Relaxed structures: Sn5Ge3O8

The Ge and Sn atoms of Sn5Ge3O8 were arranged in different patterns on the sites that they share. All patterns used one cell of 16 atoms with 8 of these sites, and the atoms and the lattice relaxed.

Sn5Ge3O8 (Cm), relaxed in rVV10:
{"group": "Cm", "cell": {"a": 5.412, "b": 5.402, "c": 19.072, "beta": 90.05}, "sites": [["Ge", "2a", 0.2228, 0, 0.5658], ["Ge", "2a", 0.2231, 0.5, 0.933], ["Ge", "2a", 0.2258, 0, 0.32], ["O", "4b", 0.0037, 0.25, 0.1264], ["O", "4b", 0.0093, 0.2443, 0.6182], ["O", "4b", 0.0104, 0.2559, 0.8803], ["O", "4b", 0.0119, 0.2445, 0.3725], ["Sn", "2a", 0.2491, 0.5, 0.6803], ["Sn", "2a", 0.2495, 0, 0.8184], ["Sn", "2a", 0.2516, 0.5, 0.4347], ["Sn", "2a", 0.2536, 0, 0.0641], ["Sn", "2a", 0.254, 0.5, 0.1889]]}

Sn5Ge3O8 (P4mm), P4mm order with 33% unlike pairs, relaxed in rVV10:
{"group": "P4mm", "cell": {"a": 3.806, "c": 19.154}, "sites": [["Ge", "1a", 0, 0, 0.3146], ["Ge", "1b", 0.5, 0.5, 0.19], ["Ge", "1b", 0.5, 0.5, 0.6808], ["O", "2c", 0, 0.5, 0.1378], ["O", "2c", 0, 0.5, 0.367], ["O", "2c", 0, 0.5, 0.6292], ["O", "2c", 0, 0.5, 0.8748], ["Sn", "1a", 0, 0, 0.0754], ["Sn", "1a", 0, 0, 0.5668], ["Sn", "1a", 0, 0, 0.8122], ["Sn", "1b", 0.5, 0.5, 0.4291], ["Sn", "1b", 0.5, 0.5, 0.937]]}

Sn5Ge3O8 (P4mm), P4mm order with 17% unlike pairs, relaxed in rVV10:
{"group": "P4mm", "cell": {"a": 3.807, "c": 19.158}, "sites": [["Ge", "1a", 0, 0, 0.3307], ["Ge", "1a", 0, 0, 0.5581], ["Ge", "1b", 0.5, 0.5, 0.4338], ["O", "2c", 0, 0.5, 0.1373], ["O", "2c", 0, 0.5, 0.382], ["O", "2c", 0, 0.5, 0.6103], ["O", "2c", 0, 0.5, 0.8734], ["Sn", "1a", 0, 0, 0.0752], ["Sn", "1a", 0, 0, 0.8112], ["Sn", "1b", 0.5, 0.5, 0.1999], ["Sn", "1b", 0.5, 0.5, 0.6727], ["Sn", "1b", 0.5, 0.5, 0.9357]]}
